Tetragonal Bi2CoAlO6 from first principles

Bi2CoAlO6 was built from Bi2FeAlO6 (P2/m; itself made from BiFeO3 by substitution) by replacing Fe by Co.

PBE: plane-wave DFT (VASP), gave the structure
MACE-MPA-0: machine-learned potential, relaxed for itself

Computing times, on virtual CPUs of a shared server
Method | k-points | One run
PBE (VASP) | 8×6×6 | 4.7 min on 2 CPUs
MACE-MPA-0 | n/a | 1 s on 1 CPU
One run is the wall time to compute the 10-atom cell from scratch, at fixed geometry with those k-points, plus any analysis of its bands, orbitals and charges, which differs between methods.

A machine-learned potential finds that this structure, once disturbed, distorts and gains at least 82 meV per atom. The density of states is a broadened average over interpolated bands, and can be 20% or more from the value at the Fermi level itself. The orbitals' densities at the program's own Fermi level add up to more than the PBE density of states. Two such values in three are over 10% too low, and some by half. In a related crystal, the spin moment per atom still moved on a denser k-mesh. PBE often misses the gap of magnetic compounds like this one. The spins were started parallel, and another order may lie lower.

The crystal is tetragonal (P4/mmm). Its primitive cell in POSCAR format:
Bi2CoAlO6
1.0
3.7973 0 0.0187
0 5.3648 0
-0.0264 0 5.3647
O Al Co Bi
6 1 1 2
Direct
0 0 0.5
0.5 0.2496 0.7496
0.5 0.7504 0.7496
0 0.5 0
0.5 0.7504 0.2504
0.5 0.2496 0.2504
0.5 0.5 0
0.5 0 0.5
0 0 0
0 0.5 0.5

Property | PBE | MACE-MPA-0
Formation energy (eV/atom) | −1.461 | n/a
Spin moment per atom (μB) | 0.01 | n/a
Volume per atom (Å³) | 10.93 | 11.13
Bulk modulus (GPa) | n/a | 142
Density of states at E_F (states/eV per atom) | 0.17 | n/a

It has no band gap in PBE, and the states at the Fermi level are mainly Co d.

At 0 K, MACE-MPA-0 finds it unstable, with imaginary vibration at the zone centre (down to 244i cm⁻¹).